Relaxed structures: GeSiC2

One point defect at a time was put into GeSiC2: C vacancy (next to 3 Si); Ge vacancy. The perfect cell has 36 atoms. Its lattice was held, and the atoms relaxed.

GeSiC2 (P-6m2), relaxed in r2SCAN+rVV10:
{"group": "P-6m2", "cell": {"a": 3.15, "c": 7.022}, "sites": [["C", "1b", 0, 0, 0.5], ["C", "1e", "2/3", "1/3", 0], ["Ge", "1a", 0, 0, 0], ["Si", "1d", "1/3", "2/3", 0.5]]}

A neutral C vacancy (next to 3 Si) in GeSiC2 (P-6m2), 36-atom cell, spin-polarized, relaxed in r2SCAN+rVV10:
{"group": "R3m", "cell": {"a": 9.449, "c": 21.067}, "sites": [["C", "3a", 0, 0, 0.1666], ["C", "3a", 0, 0, 0.5003], ["C", "9b", 0.1111, 0.2222, 0.6682], ["C", "9b", 0.1111, 0.5556, 0.6658], ["C", "9b", 0.1111, 0.2222, 0.3327], ["C", "18c", 0.001, 0.3337, 0.1667], ["Ge", "3a", 0, 0, 0.3322], ["Ge", "3a", 0, 0, 0.669], ["Ge", "3a", 0, 0, 0.9987], ["Ge", "18c", 0.0001, 0.3334, 0.3333], ["Si", "9b", 0.2208, 0.1104, 0.8332], ["Si", "9b", 0.2216, 0.1108, 0.5002], ["Si", "9b", 0.2222, 0.4443, 0.8333]]}

A neutral C vacancy (next to 3 Si) in GeSiC2 (P-6m2), 36-atom cell, spin-polarized, relaxed in rVV10 (doubtful):
{"group": "R3m", "cell": {"a": 9.545, "c": 21.537}, "sites": [["C", "3a", 0, 0, 0.1665], ["C", "3a", 0, 0, 0.5002], ["C", "9b", 0.1111, 0.2222, 0.6685], ["C", "9b", 0.1111, 0.2222, 0.9991], ["C", "9b", 0.1111, 0.2222, 0.3324], ["C", "18c", 0.0017, 0.3337, 0.1667], ["Ge", "3a", 0, 0, 0.332], ["Ge", "3a", 0, 0, 0.6687], ["Ge", "3a", 0, 0, 0.9992], ["Ge", "18c", 0.0001, 0.3334, 0.3333], ["Si", "9b", 0.2213, 0.1107, 0.5001], ["Si", "9b", 0.2218, 0.1109, 0.8333], ["Si", "9b", 0.2222, 0.4444, 0.8333]]}

A neutral Ge vacancy in GeSiC2 (P-6m2), 36-atom cell, spin-polarized, relaxed in r2SCAN+rVV10:
{"group": "R3m", "cell": {"a": 9.449, "c": 21.067}, "sites": [["C", "3a", 0, 0, 0.1679], ["C", "3a", 0, 0, 0.4998], ["C", "3a", 0, 0, 0.8322], ["C", "9b", 0.1038, 0.2077, 0.9998], ["C", "9b", 0.1097, 0.5549, 0], ["C", "9b", 0.111, 0.2219, 0.6666], ["C", "18c", 0, 0.3334, 0.5], ["Ge", "3a", 0, 0, 0.3332], ["Ge", "3a", 0, 0, 0.6671], ["Ge", "18c", 0.0004, 0.3287, 0], ["Si", "9b", 0.2215, 0.1108, 0.8339], ["Si", "9b", 0.2216, 0.1108, 0.1663], ["Si", "9b", 0.2221, 0.4443, 0.1666]]}

A neutral Ge vacancy in GeSiC2 (P-6m2), 36-atom cell, spin-polarized, relaxed in rVV10:
{"group": "R3m", "cell": {"a": 9.545, "c": 21.537}, "sites": [["C", "3a", 0, 0, 0.1676], ["C", "3a", 0, 0, 0.4999], ["C", "3a", 0, 0, 0.8325], ["C", "9b", 0.1034, 0.2068, 0.9997], ["C", "9b", 0.1098, 0.5549, 0.0001], ["C", "9b", 0.111, 0.222, 0.6666], ["C", "18c", 0, 0.3333, 0.8334], ["Ge", "3a", 0, 0, 0.3332], ["Ge", "3a", 0, 0, 0.6671], ["Ge", "18c", 0.0006, 0.328, 0], ["Si", "9b", 0.2216, 0.1108, 0.8341], ["Si", "9b", 0.2217, 0.1108, 0.1662], ["Si", "9b", 0.2221, 0.4443, 0.1665]]}
